Relaxed structures: In2AlN3

Biaxial strain was applied to In2AlN3 in the (100) plane. Positive strain is tensile. Indices refer to the conventional cell of the ordered crystal (Cmc21). The atoms and the rest of the lattice relaxed, so that the only stress is the imposed one.

In2AlN3 (Cmc21), -0.8% biaxial strain in the (100) plane, relaxed in PBE (ABINIT):
{"group": "Cmc2_1", "cell": {"a": 10.363, "b": 5.88, "c": 5.46}, "sites": [["Al", "4a", 0, 0.3409, 0.489], ["In", "8b", 0.1619, 0.1745, 0.9862], ["N", "4a", 0, 0.3674, 0.838], ["N", "8b", 0.151, 0.1832, 0.3863]]}

In2AlN3 (Cmc21), -1.6% biaxial strain in the (100) plane, relaxed in PBE (ABINIT):
{"group": "Cmc2_1", "cell": {"a": 10.431, "b": 5.833, "c": 5.416}, "sites": [["Al", "4a", 0, 0.3404, 0.4888], ["In", "8b", 0.162, 0.1756, 0.985], ["N", "4a", 0, 0.3661, 0.8388], ["N", "8b", 0.151, 0.1846, 0.3872]]}

In2AlN3 (Cmc21), -2.4% biaxial strain in the (100) plane, relaxed in PBE (ABINIT):
{"group": "Cmc2_1", "cell": {"a": 10.504, "b": 5.785, "c": 5.372}, "sites": [["Al", "4a", 0, 0.3399, 0.4885], ["In", "8b", 0.162, 0.1768, 0.9838], ["N", "4a", 0, 0.3647, 0.8397], ["N", "8b", 0.1511, 0.1861, 0.3882]]}

In2AlN3 (Cmc21), -2.4% biaxial strain in the (100) plane, other dimensions held, relaxed in PBE (ABINIT):
{"group": "Cmc2_1", "cell": {"a": 10.3, "b": 5.785, "c": 5.372}, "sites": [["Al", "4a", 0, 0.3401, 0.4888], ["In", "8b", 0.1619, 0.176, 0.9852], ["N", "4a", 0, 0.3669, 0.8383], ["N", "8b", 0.1511, 0.1838, 0.3873]]}
